FeZnMn4O8 (F-43m)

The starting structure is that of MgFeCr4O8 (F-43m), with Cr replaced by Mn, and Mg replaced by Zn.

Method
VASP relaxed the atoms and the lattice in PBE+U, with PBE PAW potentials (O, Mn_pv, Fe_pv, Zn), a 520 eV cutoff, Gaussian smearing of 0.05 eV, U = 3.9 eV on Mn d, U = 5.3 eV on Fe d and 5×5×5 k-points along the computed cell's own vectors. r2SCAN was run once at that geometry, with no U, from the same starting spins. The spins are collinear and spin–orbit coupling is left out, so no moment has an orbital part. An atom's moment is the part within a sphere round it, so the atoms' moments needn't add up to the cell's. In a test, such moments on V to Ni lay typically 0.2 to 0.4 μB from measured ordered moments. In a test, a search of spin orders like the one below ended with antiparallel spins for three in four known antiferromagnets, and with parallel ones for seven in eight ferromagnets.

Computing times, on virtual CPUs of a shared Intel Xeon server
Method | k-points | Work | Runs | Total CPU time
PBE+U (VASP) | 5×5×5 | 1 cell of 14 atoms, relaxed | 10 | 85 min
r2SCAN (VASP) | 5×5×5 | 1 cell of 14 atoms, fixed geometry | 1 | 10 min
A total includes any relaxation, mostly from another method's geometry, and further runs for band edges, spin states, other properties or references, whose cells and meshes can differ.

A machine-learned potential finds that the relaxed structure, once disturbed, distorts and gains about 60 meV per atom or more. In a metal, r2SCAN tends to overstate moments. The PBE+U formation energy is against the pure elements, each relaxed by the same method but with no U on Mn or Fe. It includes the fitted corrections of Wang et al. (2021) that the Materials Project uses: −0.687 eV for each O, −1.668 eV for each Mn and −2.256 eV for each Fe. In a test on known compounds, such values lay typically 0.05 eV per atom from measured enthalpies, and over 0.18 in one case of ten. It doesn't show whether the crystal is stable against other compounds.

Results
Net spin moment of the 14-atom cell: PBE+U gives 12.00 μB, r2SCAN gives 11.99 μB
Formation energy: PBE+U gives −1.887 eV/atom
Volume: PBE+U gives 11.39 Å³ per atom

In PBE+U the state given has antiparallel spins that don't cancel, and no gap or one of under 0.1 eV. Its spins started with sizes of 5 μB on Mn and 5 μB on Fe. The crystal was first relaxed from a start with parallel spins, and two other patterns of signs were then tried at that geometry. The lower lay 120 meV per atom of Fe or Mn below the first state, so it was relaxed in its turn and is the one given. The first had parallel spins, with a net moment of 22.00 μB for this cell. An order that wasn't tried may lie lower. The relaxation kept the symmetry of the atoms and their starting spins. Any distortions of under 0.02 Å were then averaged out.

Structure
The crystal is cubic (F-43m). Its 14-atom cell in POSCAR format:
FeZnMn4O8
1.0
0 4.3039 4.3039
4.3039 0 4.3039
4.3039 4.3039 0
O Mn Fe Zn
8 4 1 1
Direct
0.1351 0.5948 0.1351
0.1351 0.1351 0.1351
0.5948 0.1351 0.1351
0.1351 0.1351 0.5948
0.6186 0.1442 0.6186
0.6186 0.6186 0.6186
0.1442 0.6186 0.6186
0.6186 0.6186 0.1442
0.3748 0.8755 0.3748
0.3748 0.3748 0.3748
0.8755 0.3748 0.3748
0.3748 0.3748 0.8755
0.75 0.75 0.75
0 0 0

Spin moments in μB, in the same order of atoms:
PBE+U: −0.10 −0.10 −0.10 −0.10 −0.15 −0.15 −0.15 −0.15 4.18 4.18 4.18 4.18 −4.11 0.04
r2SCAN: −0.01 −0.01 −0.01 −0.01 −0.11 −0.11 −0.11 −0.11 3.96 3.96 3.96 3.96 −3.82 0.05